Orthorhombic In7P3Sb4 from first principles

The starting structure is that of InSb (F-43m), with 3/7 of the Sb replaced by P in one ordered arrangement.

Method
PBE: plane-wave DFT (VASP), gave the structure
MACE-MPA-0: machine-learned potential, relaxed for itself

Computing times, on virtual CPUs of a shared server
Method | k-points | One run
PBE (VASP) | 6×6×6 | 4.4 min on 8 CPUs
MACE-MPA-0 | n/a | under 1 s on 1 CPU
One run is the wall time to compute the 14-atom cell from scratch, at fixed geometry with those k-points, plus any analysis of its bands, orbitals and charges, which differs between methods.

The formation energy's elemental references include orthorhombic P.

Structure
The crystal is orthorhombic (Imm2). Its primitive cell in POSCAR format:
In7P3Sb4
1.0
0 -4.4911 0
-4.4909 0 0
2.2454 -2.2455 -22.158
P In Sb
3 7 4
Direct
0.1742 0.3258 0.6516
0.0334 0.4666 0.9332
0.4709 0.0291 0.0583
0.0022 0.9978 0.9957
0.4393 0.5607 0.1213
0.8616 0.1384 0.2768
0.2836 0.7164 0.4328
0.7059 0.2941 0.5883
0.1425 0.8575 0.7151
0.565 0.435 0.8701
0.9004 0.5996 0.1992
0.3226 0.1774 0.3548
0.7448 0.7552 0.5104
0.6037 0.8963 0.7925

Properties
Property | Method and value
Formation energy (eV/atom) | PBE gives −0.125, MACE-MPA-0 gives −0.137
Volume per atom (Å³) | PBE gives 31.92, MACE-MPA-0 gives 31.73
Bulk modulus (GPa) | MACE-MPA-0 gives 49

It has no band gap in PBE.

Stability
At 0 K, MACE-MPA-0 finds no imaginary vibration in a supercell of 56 atoms.